YIrAgAl5 (C2/m)

YIrAgAl5 was derived from LaIrAgAl5 (Imm2) by rearranging the Ag and Ir atoms into a pattern of space group C2/m, then replacing La by Y.

Our DFT code relaxed the cell in PBEsol, with our DFT code's soft PAW datasets, plane waves to 420 eV, Gaussian smearing of 0.1 eV. A copy was also relaxed with the hybrid HSE06 (our DFT code) and the machine-learned potential MACE-MPA-0.

Computing times, on virtual CPUs of a shared AMD EPYC server
Method | k-points | One run
PBEsol (our DFT code) | 5×5×4 | 55 s on 1 CPU
r2SCAN (our DFT code) | 5×5×4 | 70 s on 1 CPU
MS-B86bl (VASP) | 5×5×4 | not given
HSE06 (our DFT code) | 5×5×4 | 88 s on 6 CPUs
MACE-MPA-0 | n/a | under 1 s on 1 CPU
One run is the wall time to compute the 16-atom cell from scratch, at fixed geometry with those k-points, plus any analysis of its bands, orbitals and charges, which differs between methods.

HSE06 tends to make a metal's bands too wide and its moments too large, so a GGA is often nearer to measurement. The density of states is a broadened average over interpolated bands, and can be 20% or more from the value at the Fermi level itself.

data_YIrAgAl5
_symmetry_space_group_name_H-M 'C2/m'
_symmetry_Int_Tables_number 12
_cell_length_a 8.463
_cell_length_b 9.658
_cell_length_c 7.956
_cell_angle_alpha 90
_cell_angle_beta 118
_cell_angle_gamma 90
loop_
_atom_site_label
_atom_site_fract_x
_atom_site_fract_y
_atom_site_fract_z
Al1 0 0.5 0.5
Al2 0 0.5 0
Al3 0.1808 0.3498 0.3342
Al4 0.305 0.1487 0.1431
Ag1 0 0.2385 0.5
Ir1 0 0.2505 0
Y1 0.0137 0 0.2443

At 0 K, PBEsol finds no imaginary vibration at the zone centre.

Property | Method and value
Formation energy (eV/atom) | PBEsol gives −0.493, HSE06 gives −0.571, MACE-MPA-0 gives −0.499
Volume per atom (Å³) | PBEsol gives 17.94, HSE06 gives 18.23, MACE-MPA-0 gives 18.34
Bulk modulus (GPa) | PBEsol gives 104, MACE-MPA-0 gives 99
Density of states within 0.4 eV of E_F (states/eV per atom) | PBEsol gives 0.35, HSE06 gives 0.28
Shear modulus (GPa) | PBEsol gives 43, MACE-MPA-0 gives 39
Debye temperature from elasticity (K) | PBEsol gives 338, MACE-MPA-0 gives 326

It has no band gap in PBEsol. It has none in HSE06 either.